Monoclinic KLiPb2S3 from first principles

This crystal was modelled from Na2Pb2S3 (C2/m) by replacing 50% of the Na by Li in an ordered pattern, then replacing Na by K.

How was it computed?
The DFT code relaxed the cell in PBEsol, with the DFT code's soft PAW datasets, plane waves to 420 eV, Gaussian smearing of 0.02 eV. A copy was also relaxed with the hybrid HSE06 and the hybrid HSE12s+SOC.

Computing times, on virtual CPUs of a shared AMD EPYC server
Method | k-points | One run
PBEsol | 7×7×4 | 62 s on 1 CPU
r2SCAN | 7×7×4 | 54 s on 1 CPU
HSE06 | 4×4×3 | 1.8 min on 1 CPU
HSE12s+SOC | 4×4×3 | 3.4 min on 6 CPUs
One run is the wall time to compute the 7-atom cell from scratch, at fixed geometry with those k-points, plus any analysis of its bands, orbitals and charges, which differs between methods. Semilocal runs correct the energies, forces and stresses of HSE06 and HSE12s+SOC for a coarse k-mesh, and a single run's time leaves them out.

The formation energy's elemental references include the S8 molecule. HSE12s is a refit of the screened hybrid HSE06, with more exact exchange of half the range. The HSE06 k-mesh is coarse, which can put its gap about 0.05 eV off.

Where are the atoms?
The crystal is monoclinic (Cm). Its primitive cell in extended XYZ format, in Å:
7
Lattice="6.8866 -2.1014 0.0733 6.8866 2.1014 0.0733 -2.3148 0 7.3329" pbc="T T T"
Li 1.581 0 1.854
K 10.224 0 4.859
S 13.668 0 0.348
S 1.476 0 5.967
S 9.631 0 1.88
Pb 5.036 0 0.988
Pb 6.533 0 6.688

What does the calculation predict?
Band gap (eV): PBEsol gives 1.40, HSE06 gives 2.18, HSE12s+SOC gives 1.85
Formation energy (eV/atom): PBEsol gives −0.790, HSE06 gives −0.858
Volume per atom (Å³): PBEsol gives 30.42, HSE06 gives 32.03, HSE12s+SOC gives 31.55
Bulk modulus (GPa): PBEsol gives 11
Harmonic-mean electron mass (m_e): PBEsol gives 0.640, HSE06 gives 0.641, HSE12s+SOC gives 0.514
Harmonic-mean hole mass (m_e): HSE12s+SOC gives 1.77

In PBEsol the gap is indirect; the valence edge is mainly S p. r2SCAN in a DFT program disagrees on the harmonic-mean electron mass, giving 0.854 m_e.

What is known of its stability?
At 0 K, PBEsol finds no imaginary vibration at the zone centre.